Relaxed structures: BaBiO3

In BaBiO3, every Bi atom was replaced by Zr, Mo or Ir. Each began in the structure of BaBiO3, and the atoms and the lattice relaxed within its symmetry.

BaBiO3 (Pm-3m), unstable to distortion according to a learned potential, relaxed in PBE (VASP):
{"group": "Pm-3m", "cell": {"a": 4.421}, "sites": [["Ba", "1b", 0.5, 0.5, 0.5], ["Bi", "1a", 0, 0, 0], ["O", "3d", 0, 0, 0.5]]}

BaMoO3 (Pm-3m), relaxed in PBE (VASP):
{"group": "Pm-3m", "cell": {"a": 4.072}, "sites": [["Ba", "1b", 0.5, 0.5, 0.5], ["Mo", "1a", 0, 0, 0], ["O", "3d", 0, 0, 0.5]]}

BaIrO3 (Pm-3m), spin-polarized, unstable to distortion according to a learned potential, relaxed in PBE (VASP):
{"group": "Pm-3m", "cell": {"a": 4.083}, "sites": [["Ba", "1b", 0.5, 0.5, 0.5], ["Ir", "1a", 0, 0, 0], ["O", "3d", 0, 0, 0.5]]}

BaMoO3 (Pm-3m), held on the lattice of BaBiO3, relaxed in PBE (VASP):
{"group": "Pm-3m", "cell": {"a": 4.421}, "sites": [["Ba", "1b", 0.5, 0.5, 0.5], ["Mo", "1a", 0, 0, 0], ["O", "3d", 0, 0, 0.5]]}
